Relaxed structures: B3PAsSb

A uniaxial stress strained B3PAsSb along [100]. Positive strain is tensile. Indices refer to the conventional cell of the ordered crystal (Cm). The atoms and the rest of the lattice relaxed, so that the only stress is the imposed one.

B3PAsSb (Cm), relaxed in r2SCAN (VASP):
{"group": "Cm", "cell": {"a": 11.38, "b": 3.426, "c": 4.867, "beta": 115.3}, "sites": [["As", "2a", 0.497, 0, 0.7461], ["B", "2a", 0.1728, 0.5, 0.7126], ["B", "2a", 0.3436, 0, 0.3125], ["B", "2a", 0.4837, 0.5, 0.9776], ["P", "2a", 0.3353, 0.5, 0.0814], ["Sb", "2a", 0.1676, 0, 0.4198]]}

B3PAsSb (Cm), -1.6% uniaxial strain along [100], relaxed in r2SCAN (VASP):
{"group": "Cm", "cell": {"a": 11.198, "b": 3.429, "c": 4.865, "beta": 114.94}, "sites": [["As", "2a", 0.4966, 0, 0.746], ["B", "2a", 0.1732, 0.5, 0.7125], ["B", "2a", 0.3438, 0, 0.3122], ["B", "2a", 0.484, 0.5, 0.9771], ["P", "2a", 0.3352, 0.5, 0.082], ["Sb", "2a", 0.1672, 0, 0.4203]]}

B3PAsSb (Cm), -1.6% uniaxial strain along [100], relaxed in PBEsol (VASP):
{"group": "Cm", "cell": {"a": 11.165, "b": 3.419, "c": 4.852, "beta": 114.94}, "sites": [["As", "2a", 0.4964, 0, 0.746], ["B", "2a", 0.1732, 0.5, 0.713], ["B", "2a", 0.3439, 0, 0.3115], ["B", "2a", 0.484, 0.5, 0.977], ["P", "2a", 0.3352, 0.5, 0.0827], ["Sb", "2a", 0.1672, 0, 0.4198]]}

B3PAsSb (Cm), -0.8% uniaxial strain along [100], relaxed in r2SCAN (VASP):
{"group": "Cm", "cell": {"a": 11.289, "b": 3.428, "c": 4.866, "beta": 115.12}, "sites": [["As", "2a", 0.4968, 0, 0.746], ["B", "2a", 0.173, 0.5, 0.7126], ["B", "2a", 0.3437, 0, 0.3124], ["B", "2a", 0.4838, 0.5, 0.9774], ["P", "2a", 0.3353, 0.5, 0.0817], ["Sb", "2a", 0.1674, 0, 0.42]]}

B3PAsSb (Cm), -0.8% uniaxial strain along [100], relaxed in PBEsol (VASP):
{"group": "Cm", "cell": {"a": 11.256, "b": 3.417, "c": 4.852, "beta": 115.12}, "sites": [["As", "2a", 0.4966, 0, 0.746], ["B", "2a", 0.173, 0.5, 0.7131], ["B", "2a", 0.3438, 0, 0.3117], ["B", "2a", 0.4838, 0.5, 0.9773], ["P", "2a", 0.3353, 0.5, 0.0823], ["Sb", "2a", 0.1675, 0, 0.4195]]}

B3PAsSb (Cm), +0.8% uniaxial strain along [100], relaxed in r2SCAN (VASP):
{"group": "Cm", "cell": {"a": 11.415, "b": 3.425, "c": 4.868, "beta": 114.88}, "sites": [["As", "2a", 0.4972, 0, 0.2482], ["B", "2a", 0.1726, 0.5, 0.6325], ["B", "2a", 0.3436, 0, 0.3745], ["B", "2a", 0.4835, 0.5, 0.9891], ["P", "2a", 0.3354, 0.5, 0.5897], ["Sb", "2a", 0.1678, 0, 0.916]]}

B3PAsSb (Cm), +0.8% uniaxial strain along [100], relaxed in PBEsol (VASP):
{"group": "Cm", "cell": {"a": 11.38, "b": 3.413, "c": 4.852, "beta": 114.86}, "sites": [["As", "2a", 0.0029, 0.5, 0.7519], ["B", "2a", 0.0166, 0, 0.0111], ["B", "2a", 0.1564, 0.5, 0.6249], ["B", "2a", 0.3274, 0, 0.3681], ["P", "2a", 0.1646, 0, 0.4108], ["Sb", "2a", 0.3321, 0.5, 0.0833]]}

B3PAsSb (Cm), +1.6% uniaxial strain along [100], relaxed in r2SCAN (VASP):
{"group": "Cm", "cell": {"a": 11.447, "b": 3.423, "c": 4.869, "beta": 114.43}, "sites": [["As", "2a", 0.4973, 0, 0.2485], ["B", "2a", 0.1725, 0.5, 0.6322], ["B", "2a", 0.3435, 0, 0.3742], ["B", "2a", 0.4834, 0.5, 0.9886], ["P", "2a", 0.3354, 0.5, 0.59], ["Sb", "2a", 0.1679, 0, 0.9165]]}

B3PAsSb (Cm), +1.6% uniaxial strain along [100], relaxed in PBEsol (VASP):
{"group": "Cm", "cell": {"a": 11.412, "b": 3.412, "c": 4.852, "beta": 114.4}, "sites": [["As", "2a", 0.4973, 0, 0.2484], ["B", "2a", 0.1724, 0.5, 0.6315], ["B", "2a", 0.3435, 0, 0.3748], ["B", "2a", 0.4833, 0.5, 0.9883], ["P", "2a", 0.3355, 0.5, 0.5897], ["Sb", "2a", 0.168, 0, 0.9174]]}

B3PAsSb (Cm), +1.6% uniaxial strain along [100], other dimensions held, relaxed in r2SCAN (VASP):
{"group": "Cm", "cell": {"a": 11.456, "b": 3.426, "c": 4.881, "beta": 114.53}, "sites": [["As", "2a", 0.0027, 0.5, 0.7516], ["B", "2a", 0.0166, 0, 0.0113], ["B", "2a", 0.1565, 0.5, 0.6258], ["B", "2a", 0.3275, 0, 0.3677], ["P", "2a", 0.1646, 0, 0.41], ["Sb", "2a", 0.3321, 0.5, 0.0836]]}

B3PAsSb (Cm), +1.6% uniaxial strain along [100], other dimensions held, relaxed in PBEsol (VASP):
{"group": "Cm", "cell": {"a": 11.422, "b": 3.415, "c": 4.866, "beta": 114.52}, "sites": [["As", "2a", 0.0028, 0.5, 0.7517], ["B", "2a", 0.0167, 0, 0.0116], ["B", "2a", 0.1565, 0.5, 0.6253], ["B", "2a", 0.3275, 0, 0.3683], ["P", "2a", 0.1645, 0, 0.4104], ["Sb", "2a", 0.332, 0.5, 0.0829]]}
